Zn4TeSe3 (Pm-3m)

Zn4TeSe3 was modelled from MgSe (Fm-3m) by replacing 25% of the Se by Te in an ordered pattern, then replacing Mg by Zn.

The geometry is from r2SCAN (our DFT code, 500 eV cutoff) under symmetry constraints. Single-point runs followed with rMGGAC (VASP). Values from PBEsol (VASP) and the machine-learned potential PET-OMat-S follow a separate relaxation.

Computing times, on virtual CPUs of a shared AMD EPYC server
Method | k-points | One run
r2SCAN (our DFT code) | 7×7×7 | 32 s on 1 CPU
r2SCAN (GPAW) | 7×7×7 | not given
PBEsol (VASP) | 7×7×7 | not given
SCAN (GPAW) | 7×7×7 | not given
rMGGAC (VASP) | 7×7×7 | not given
HSE06 (our DFT code) | 4×4×4 | 48 s on 2 CPUs
HSEsol+SOC (our DFT code) | 4×4×4 | 2.6 min on 6 CPUs
PET-OMat-S | n/a | under 1 s on 1 CPU
One run is the wall time to compute the 8-atom cell from scratch, at fixed geometry with those k-points, plus any analysis of its bands, orbitals and charges, which differs between methods.

A machine-learned potential finds that this structure, once disturbed, distorts and gains at least 188 meV per atom. rMGGAC is the meta-GGA MGGAC with a revised correlation, which also depends on the kinetic energy density. The density of states is a broadened average over interpolated bands, and can be 20% or more from the value at the Fermi level itself.

Property | Method and value
Formation energy (eV/atom) | r2SCAN gives −0.414, PBEsol gives −0.313, PET-OMat-S gives −0.315
Volume per atom (Å³) | r2SCAN gives 20.04, PBEsol gives 19.50, PET-OMat-S gives 20.75
Bulk modulus (GPa) | PBEsol gives 77, PET-OMat-S gives 52
Density of states at E_F (states/eV per atom) | r2SCAN gives 0.33, PBEsol gives 0.38, rMGGAC gives 0.26
Shear modulus (GPa) | PBEsol gives 35, PET-OMat-S gives 28
Debye temperature from elasticity (K) | PBEsol gives 283, PET-OMat-S gives 255

It has no band gap in r2SCAN, and the states at the Fermi level are mainly Se p and Te p.

At 0 K, local-orbital PBEsol in the program SIESTA finds no imaginary vibration at the zone centre, though PET-OMat-S finds it unstable, with imaginary vibration at the zone centre (down to 72i cm⁻¹).

The crystal is cubic (Pm-3m). Its primitive cell in extended XYZ format, in Å:
8
Lattice="-3.8414 2.2178 3.1365 0 -4.4357 3.1365 3.8414 2.2178 3.1365" pbc="T T T"
Zn 0 0 0
Zn 1.921 -1.109 3.136
Zn 0 2.218 3.136
Zn -1.921 -1.109 3.136
Te 0 0 4.705
Se -1.921 1.109 1.568
Se 0 -2.218 1.568
Se 1.921 1.109 1.568